Relaxed structures: Sr2Cu6P5

In Sr2Cu6P5, one P atom in 10 (site 3 of 3) was replaced by Cl or As. All runs used one cell of 26 atoms, in which the atoms and the lattice relaxed.

Sr2Cu6P5 (Fmmm), relaxed in r2SCAN:
{"group": "Fmmm", "cell": {"a": 5.784, "b": 5.787, "c": 24.542}, "sites": [["Cu", "8f", 0.25, 0.25, 0.25], ["Cu", "16j", 0.25, 0.25, 0.0519], ["P", "4b", 0, 0, 0.5], ["P", "8i", 0, 0, 0.1036], ["P", "8i", 0, 0, 0.1983], ["Sr", "8i", 0, 0, 0.3512]]}

Sr2Cu6P5 (Fmmm), relaxed in PBE:
{"group": "Fmmm", "cell": {"a": 5.814, "b": 5.817, "c": 24.764}, "sites": [["Cu", "8f", 0.25, 0.25, 0.25], ["Cu", "16j", 0.25, 0.25, 0.0522], ["P", "4b", 0, 0, 0.5], ["P", "8i", 0, 0, 0.1037], ["P", "8i", 0, 0, 0.1983], ["Sr", "8i", 0, 0, 0.351]]}

Cl substituting for P (site 3 of 3) in Sr2Cu6P5 (Fmmm), 1 in 10, relaxed in r2SCAN:
26
Lattice="-4.0089 4.0089 0 -4.0073 -4.0073 0 -2.0037 -2.0037 13.6159" pbc="T T T"
P -6.012 -2.003 0.165
P -2.004 -2.004 0.203
Cu -4.037 -1.993 1.499
Cu -6.001 -0.028 1.499
Cu -2.015 0.029 1.499
Cu -3.98 1.994 1.499
P -4.007 -4.007 2.771
P -4.008 0.001 2.79
Sr -2.004 -2.004 3.877
Sr -6.012 -2.003 4.036
P -4.007 -4.007 5.198
P -4.008 0.001 5.2
Cu -3.764 -2.004 6.39
Cu -2.003 -0.243 6.39
Cu -6.013 0.245 6.39
Cu -4.252 2.006 6.39
Cl -6.012 -2.003 7.852
P -2.004 -2.004 7.962
Sr -4.007 -4.007 9.697
Sr -4.008 0.001 9.715
P -6.012 -2.003 11.223
P -2.004 -2.004 11.298
Cu -6.002 -3.991 12.462
Cu -8 -1.994 12.462
Cu -4.024 -2.012 12.462
Cu -6.021 -0.015 12.462

Cl substituting for P (site 3 of 3) in Sr2Cu6P5 (Fmmm), 1 in 10, relaxed in PBE:
26
Lattice="-4.0331 4.0331 0 -4.0312 -4.0312 0 -2.0156 -2.0156 13.7162" pbc="T T T"
P -6.048 -2.015 0.163
P -2.016 -2.016 0.197
Cu -4.057 -2.006 1.51
Cu -6.04 -0.024 1.51
Cu -2.025 0.026 1.51
Cu -4.007 2.008 1.51
P -4.031 -4.031 2.797
P -4.032 0.001 2.814
Sr -2.016 -2.016 3.912
Sr -6.048 -2.015 4.065
P -4.031 -4.031 5.24
P -4.032 0.001 5.243
Cu -3.801 -2.016 6.444
Cu -2.015 -0.231 6.444
Cu -6.049 0.232 6.444
Cu -4.264 2.018 6.444
Cl -6.048 -2.015 7.981
P -2.016 -2.016 8.021
Sr -4.031 -4.031 9.772
Sr -4.032 0.001 9.788
P -6.048 -2.015 11.301
P -2.016 -2.016 11.342
Cu -6.04 -4.021 12.535
Cu -8.054 -2.007 12.535
Cu -4.041 -2.022 12.535
Cu -6.055 -0.008 12.535

As substituting for P (site 3 of 3) in Sr2Cu6P5 (Fmmm), 1 in 10, relaxed in r2SCAN:
26
Lattice="-4.1075 4.1075 0 -4.1044 -4.1044 0 -2.0522 -2.0522 12.341" pbc="T T T"
P -2.052 -2.052 0.052
Cu -4.143 -2.045 1.285
Cu -6.152 -0.035 1.285
Cu -2.06 0.038 1.285
Cu -4.069 2.048 1.285
P -4.104 -4.104 2.548
P -4.106 0.002 2.557
Sr -2.052 -2.052 3.599
Sr -6.158 -2.051 3.7
P -4.104 -4.104 4.878
P -4.106 0.002 4.881
Cu -3.992 -2.05 6.12
Cu -2.055 -0.112 6.12
Cu -6.157 0.116 6.12
Cu -4.22 2.053 6.12
As -6.158 -2.051 7.405
P -2.052 -2.052 7.484
Sr -4.104 -4.104 8.673
Sr -4.106 0.002 8.699
P -2.052 -2.052 9.804
P -6.158 -2.051 9.872
Cu -6.131 -4.12 11.084
Cu -4.089 -2.078 11.084
Cu -8.227 -2.023 11.084
Cu -6.186 0.018 11.084
P -4.106 0.002 12.327

As substituting for P (site 3 of 3) in Sr2Cu6P5 (Fmmm), 1 in 10, relaxed in PBE:
26
Lattice="-4.129 4.129 0 -4.1248 -4.1248 0 -2.0624 -2.0624 12.4687" pbc="T T T"
P -2.062 -2.062 0.05
Cu -4.158 -2.055 1.305
Cu -6.184 -0.029 1.305
Cu -2.07 0.033 1.305
Cu -4.096 2.059 1.305
P -4.125 -4.125 2.577
P -4.127 0.002 2.587
Sr -2.062 -2.062 3.642
Sr -6.189 -2.06 3.736
P -4.125 -4.125 4.926
P -4.127 0.002 4.929
Cu -4.016 -2.06 6.18
Cu -2.065 -0.108 6.18
Cu -6.189 0.113 6.18
Cu -4.237 2.064 6.18
As -6.189 -2.06 7.484
P -2.062 -2.062 7.561
Sr -4.125 -4.125 8.762
Sr -4.127 0.002 8.784
P -2.062 -2.062 9.904
P -6.189 -2.06 9.977
Cu -6.166 -4.139 11.193
Cu -4.11 -2.084 11.193
Cu -8.268 -2.037 11.193
Cu -6.213 0.019 11.193
P -4.127 0.002 12.461
